Computed properties of Cu2FeSiSe4 (Pmn21)

This crystal was derived from Cu2MnSiSe4 (Pmn21) by replacing Mn by Fe.

VASP relaxed the cell in PBEsol, with PBE PAW potentials (Si, Fe, Cu, Se), a 500 eV cutoff, Gaussian smearing of 0.1 eV. That geometry also served for TASK (GPAW). A copy was also relaxed with the machine-learned potential MACE-MPA-0.

Computing times, on virtual CPUs of a shared Intel Xeon server
Method | k-points | One run
PBEsol (VASP) | 4×4×5 | not given
TASK (GPAW) | 4×4×5 | 7.8 min on 8 CPUs
HSE06 (VASP) | 2×3×3 | not given
MACE-MPA-0 | n/a | 1 s on 1 CPU
PBEsol+DMFT (w2dynamics) | 6×6×4 | not given
One run is the wall time to compute the 16-atom cell from scratch, at fixed geometry with those k-points, plus any analysis of its bands, orbitals and charges, which differs between methods. DMFT's k-points and times are for primitive cells, which can have fewer atoms, and one run covers its bands and all the iterations of its loop.

TASK is a meta-GGA for band gaps, whose exchange depends strongly on the kinetic energy density, with LDA correlation. Bulk Cu2FeSiSe4 was computed with parallel spins. At its relaxed geometry under PBEsol, one antiparallel start ends about 15 meV per magnetic atom lower, so the moment, gap and stability given are not the ground state's.

The crystal is orthorhombic (Pmn21). Its primitive cell in POSCAR format:
Cu2FeSiSe4
1.0
7.7046 0 0
0 6.6554 0
0 0 6.3922
Si Fe Cu Se
2 2 4 8
Direct
0 0.6706 0.4887
0.5 0.3294 0.9887
0 0.3431 0.9855
0.5 0.6569 0.4855
0.2531 0.8238 0.9995
0.2469 0.1762 0.4995
0.7469 0.8238 0.9995
0.7531 0.1762 0.4995
0 0.6752 0.8532
0.5 0.3248 0.3532
0 0.3452 0.3618
0.5 0.6548 0.8618
0.2464 0.8376 0.3707
0.2536 0.1624 0.8707
0.7536 0.8376 0.3707
0.7464 0.1624 0.8707

Band gap (eV): PBEsol gives 0.00, TASK gives 0.63
Formation energy (eV/atom): PBEsol gives −0.215, MACE-MPA-0 gives −0.253
Spin moment per atom (μB): PBEsol gives 0.49, TASK gives 0.50
Volume per atom (Å³): PBEsol gives 20.49, MACE-MPA-0 gives 21.56

It has no band gap in PBEsol. Dynamical mean-field theory (PBEsol+DMFT in w2dynamics; U = 6.6 eV and J = 0.82 eV on Fe d; a static U of 3 eV on Se p) describes the paramagnet at 600 K. Such results depend on U and J, and a gap is typically 0.6 eV off. The paramagnet is an insulator, whose states are 76% Fe d just below the gap and 36% just above. It has a gap of about 0.9 eV and unscreened d moments of up to 3.8 μB.

At 0 K, MACE-MPA-0 finds no imaginary vibration in a supercell of 64 atoms.